Crystal record: Sr2IrPtSn4 (Amm2)

The starting structure is a calculated one from the Open Quantum Materials Database.

The geometry is from r2SCAN (our DFT code, 500 eV cutoff) under symmetry constraints. Values from the hybrid HSE06 (our DFT code), PBEsol (our DFT code) and the hybrid HISS+SOC (our DFT code) follow a separate relaxation.

Computing times, on virtual CPUs of a shared AMD EPYC server
Method | k-points | One run
r2SCAN (our DFT code) | 5×9×9 | 2.8 min on 1 CPU
PBEsol (our DFT code) | 5×9×9 | 1.8 min on 1 CPU
r2SCAN+SOC (our DFT code) | 5×9×9 | 7.6 min on 8 CPUs
HSE06 (our DFT code) | 4×7×7 | 1.8 min on 6 CPUs
HISS+SOC (our DFT code) | 4×7×7 | 6.2 min on 16 CPUs
One run is the wall time to compute the 8-atom cell from scratch, at fixed geometry with those k-points, plus any analysis of its bands, orbitals and charges, which differs between methods.

HSE06 tends to make a metal's bands too wide and its moments too large, so a GGA is often nearer to measurement. HISS+SOC tends to make a metal's bands too wide and its moments too large, so a GGA is often nearer to measurement. HISS is a doubly range-separated hybrid on PBE, with exact exchange only at middle range. The density of states is a broadened average over interpolated bands, and can be 20% or more from the value at the Fermi level itself.

The crystal is orthorhombic, Amm2 (No. 38), with a = 7.700 Å, b = 4.368 Å, c = 11.794 Å. Its sites are Sr 2a (0, 0, 0.0041), 2b (1/2, 0, 0.1234); Sn 4c (0.198, 0, 0.7188), 4c (0.296, 0, 0.4087); Ir 2a (0, 0, 0.2772); Pt 2b (1/2, 0, 0.8490).

At 0 K, PBEsol finds no imaginary vibration at the zone centre.

Formation energy (eV/atom): r2SCAN gives −0.697, HSE06 gives −0.714, PBEsol gives −0.682
Volume per atom (Å³): r2SCAN gives 24.80, HSE06 gives 24.60, PBEsol gives 23.99, HISS+SOC gives 24.31
Bulk modulus (GPa): r2SCAN gives 64, PBEsol gives 66
Density of states within 0.4 eV of E_F (states/eV per atom): r2SCAN gives 0.37, HSE06 gives 0.32, PBEsol gives 0.39, HISS+SOC gives 0.30
Shear modulus (GPa): r2SCAN gives 31, PBEsol gives 32
Debye temperature from elasticity (K): r2SCAN gives 214, PBEsol gives 217

It has no band gap in r2SCAN. It has none in HSE06 or HISS+SOC either. Local-orbital BLYP in the program SIESTA disagrees on the volume per atom, giving 27.03 Å³. The machine-learned potential SevenNet-l3i5 disagrees on the Debye temperature from elasticity, giving 154 K.